Computed properties of BaSr2Lu4O9 (R32)

BaSr2Lu4O9 was modelled from Ba3Lu4O9 (R32) by replacing 66.7% of the Ba by Sr in an ordered pattern.

HSE06: hybrid DFT (VASP), gave the structure
r2SCAN: meta-GGA DFT (VASP), relaxed for itself
SevenNet-l3i5: machine-learned potential, relaxed for itself
PBEsol: plane-wave DFT (VASP), relaxed for itself

Computing times, on virtual CPUs of a shared Intel Xeon server
Method | k-points | One run
HSE06 (VASP) | 2×2×2 | 7.1 min on 16 CPUs
PBEsol (VASP) | 5×5×5 | 2.7 min on 12 CPUs
r2SCAN (VASP) | 5×5×5 | 3.5 min on 16 CPUs
SevenNet-l3i5 | n/a | 1 s on 1 CPU
One run is the wall time to compute the 16-atom cell from scratch, at fixed geometry with those k-points, plus any analysis of its bands, orbitals and charges, which differs between methods. Semilocal runs correct the energies, forces and stresses of HSE06 (VASP) for a coarse k-mesh, and a single run's time leaves them out.

The HSE06 k-mesh is coarse, which can put its gap about 0.1 eV off.

{"space_group": "R32 (No. 155, hexagonal axes)", "abc_angstrom": [5.923, 5.923, 24.939], "angles": [90, 90, 120], "sites": [["O", "9d", 0, 0.5595, 0], ["O", "18f", 0.3474, 0.0849, 0.1106], ["Ba", "3a", 0, 0, 0], ["Sr", "6c", 0, 0, 0.4124], ["Lu", "6c", 0, 0, 0.1558], ["Lu", "6c", 0, 0, 0.2808]]}

Ba has 3 O at 2.61 Å; Sr has 6 O at 2.56 to 2.63 Å; Lu has 6 O at 2.17 to 2.40 Å.

Property | HSE06 | r2SCAN | SevenNet-l3i5 | PBEsol
Band gap (eV) | 4.79 | 3.55 | n/a | 3.06
Formation energy (eV/atom) | −3.335 | −3.522 | −3.293 | −3.298
Volume per atom (Å³) | 15.79 | 15.71 | 15.77 | 15.41
Bulk modulus (GPa) | n/a | n/a | 113 | n/a
Harmonic-mean electron mass (m_e) | n/a | 0.496 | n/a | n/a
Harmonic-mean hole mass (m_e) | n/a | 1.05 | n/a | n/a

In HSE06 the gap is direct.

At 0 K, SevenNet-l3i5 finds no imaginary vibration in a supercell of 64 atoms. Its HSE06 energy of mixing from Ba3Lu4O9 and Sr3Lu4O9 in the R32 structure is −5 meV/atom.